Monoclinic In4AlGaPAs5 from first principles

In4AlGaPAs5 was derived from In4Ga2PAs5 (Cm; itself made from In2GaAs3 by substitution) by replacing 50% of the Ga by Al in an ordered pattern.

How was it computed?
PBEsol: plane-wave DFT (VASP), gave the structure
HSE06: hybrid DFT (VASP), at the PBEsol geometry
SevenNet-l3i5: machine-learned potential, relaxed for itself

Computing times, on virtual CPUs of a shared server
Method | k-points | One run
PBEsol (VASP) | 7×4×7 | 3.6 min on 12 CPUs
SCAN (VASP) | 7×4×7 | 11 min on 12 CPUs
HSE06 (VASP) | 4×2×4 | 14 min on 16 CPUs
SevenNet-l3i5 | n/a | under 1 s on 1 CPU
One run is the wall time to compute the 12-atom cell from scratch, at fixed geometry with those k-points, plus any analysis of its bands, orbitals and charges, which differs between methods.

The formation energy's elemental references include orthorhombic P.

Where are the atoms?
The crystal is monoclinic (Cm). Its primitive cell in POSCAR format:
In4AlGaPAs5
1.0
0 4.1807 0
-1.9191 0 8.1201
9.1267 -2.0903 0.0116
P Al Ga As In
1 1 1 5 4
Direct
0.925 0.7121 0.8501
0.9984 0.9924 0.9968
0.9979 0.5055 0.9959
0.2519 0.8736 0.5037
0.9256 0.213 0.8513
0.5739 0.0342 0.1478
0.2499 0.3778 0.4998
0.5733 0.5391 0.1467
0.6641 0.8308 0.3282
0.3414 0.6698 0.6828
0.6614 0.3315 0.3228
0.3371 0.1702 0.6743

Al has 3 As at 2.48 to 2.50 and 1 P at 2.41 Å; Ga has 3 As at 2.48 to 2.49 and 1 P at 2.41 Å.

What does the calculation predict?
Property | Method and value
Band gap (eV) | PBEsol gives 0.11, HSE06 gives 0.97
Formation energy (eV/atom) | PBEsol gives −0.245, SevenNet-l3i5 gives −0.296
Volume per atom (Å³) | PBEsol gives 25.83, SevenNet-l3i5 gives 27.05
Bulk modulus (GPa) | SevenNet-l3i5 gives 55

The PBEsol gap is so narrow that the bands may be crossed or inverted. The tight-binding model GFN1-xTB has no result, as it failed a test of convergence.

What is known of its stability?
At 0 K, SevenNet-l3i5 finds no imaginary vibration in a supercell of 24 atoms.